Relaxed structures: InGaS3

Films of InGaS3 with (001) faces were cut to different thicknesses. Each has the bulk's composition, and bare surfaces. Indices refer to the conventional cell of the ordered crystal (C2/m). The in-plane lattice was held at the bulk's, and all atoms relaxed.

InGaS3 (C2/m), relaxed in r2SCAN (VASP):
{"group": "C2/m", "cell": {"a": 16.462, "b": 3.774, "c": 7.188, "beta": 101.94}, "sites": [["Ga", "4i", 0.089, 0, 0.7996], ["In", "4i", 0.1524, 0.5, 0.3129], ["S", "4i", 0.0099, 0.5, 0.7516], ["S", "4i", 0.1712, 0, 0.5728], ["S", "4i", 0.1752, 0, 0.09]]}

InGaS3 (C2/m), relaxed in PBEsol (Quantum ESPRESSO):
{"group": "C2/m", "cell": {"a": 16.287, "b": 3.761, "c": 7.151, "beta": 102.1}, "sites": [["Ga", "4i", 0.0894, 0, 0.8008], ["In", "4i", 0.1539, 0.5, 0.3113], ["S", "4i", 0.0091, 0.5, 0.7508], ["S", "4i", 0.1715, 0, 0.5712], ["S", "4i", 0.1792, 0, 0.0901]]}

The (001) surface of InGaS3 (C2/m), 14.0 Å film, relaxed in r2SCAN (VASP):
20
Lattice="3.7733 0 0 -1.8867 8.2305 0 0 0 26.0505" pbc="T T F"
S 0 2.2 6.373
S 0 7.133 7.223
Ga 0 0.317 7.691
In 0 4.347 7.667
S 1.887 3.873 9.172
S 0 1.002 9.943
Ga 1.887 4.978 11.157
S 0 6.225 11.232
In 1.887 0.594 11.567
S 1.887 3.197 12.606
S 0 0.448 13.444
In 0 3.051 14.484
S 0 5.651 14.818
Ga 1.887 6.898 14.894
S 1.887 2.644 16.108
S 1.887 8.003 16.879
Ga 1.887 3.328 18.36
In 0 7.528 18.384
S 0 4.743 18.828
S 1.887 1.446 19.678

The (001) surface of InGaS3 (C2/m), 14.0 Å film, relaxed in PBEsol (Quantum ESPRESSO):
20
Lattice="3.7597 0 0 -1.8799 8.1386 0 0 0 26.0505" pbc="T T F"
S 0 2.215 6.402
S 0 7.071 7.222
Ga 0 0.345 7.729
In 0 4.374 7.707
S 1.88 3.781 9.183
S 0 1.051 9.963
Ga 1.88 4.92 11.147
S 0 6.178 11.207
In 1.88 0.611 11.579
S 1.88 3.156 12.614
S 0 0.449 13.436
In 0 2.993 14.472
S 0 5.565 14.844
Ga 1.88 6.823 14.904
S 1.88 2.554 16.087
S 1.88 7.963 16.867
Ga 1.88 3.26 18.322
In 0 7.369 18.343
S 0 4.672 18.829
S 1.88 1.389 19.648

The (001) surface of InGaS3 (C2/m), 21.0 Å film, relaxed in r2SCAN (VASP):
30
Lattice="3.7733 0 0 -1.8867 8.2305 0 0 0 33.066" pbc="T T F"
S 0 2.183 6.372
S 0 7.133 7.222
In 0 4.348 7.645
Ga 0 0.316 7.709
S 1.887 3.846 9.141
S 0 1.004 9.971
Ga 1.887 4.994 11.098
S 0 6.238 11.111
In 1.887 0.563 11.601
S 1.887 3.232 12.569
S 0 0.448 13.477
In 0 3.098 14.402
S 0 5.716 14.714
Ga 1.887 6.961 15.042
S 1.887 2.425 15.966
S 1.887 7.922 17.1
Ga 1.887 3.386 18.024
S 0 4.632 18.352
In 0 7.25 18.664
S 1.887 1.669 19.589
S 1.887 7.116 20.497
In 0 1.554 21.465
S 0 4.11 21.955
Ga 1.887 5.354 21.968
S 1.887 1.113 23.095
S 1.887 6.501 23.925
Ga 1.887 1.801 25.357
In 0 6 25.422
S 0 3.214 25.844
S 0 8.164 26.694

The (001) surface of InGaS3 (C2/m), 21.0 Å film, relaxed in PBEsol (Quantum ESPRESSO):
30
Lattice="3.7597 0 0 -1.8799 8.1386 0 0 0 33.066" pbc="T T F"
S 0 2.191 6.433
S 0 7.067 7.243
In 0 4.367 7.717
Ga 0 0.335 7.777
S 1.88 3.741 9.182
S 0 1.047 10.023
S 0 6.193 11.038
Ga 1.88 4.931 11.116
In 1.88 0.564 11.641
S 1.88 3.192 12.608
S 0 0.453 13.496
In 0 3.046 14.428
S 0 5.648 14.656
Ga 1.88 6.877 15.059
S 1.88 2.348 15.977
S 1.88 7.884 17.089
Ga 1.88 3.354 18.007
S 0 4.584 18.41
In 0 7.186 18.638
S 1.88 1.641 19.57
S 1.88 7.04 20.458
In 0 1.529 21.425
S 0 4.039 22.029
Ga 1.88 5.301 21.95
S 1.88 1.046 23.044
S 1.88 6.491 23.884
Ga 1.88 1.758 25.289
In 0 5.865 25.349
S 0 3.165 25.824
S 0 8.041 26.633
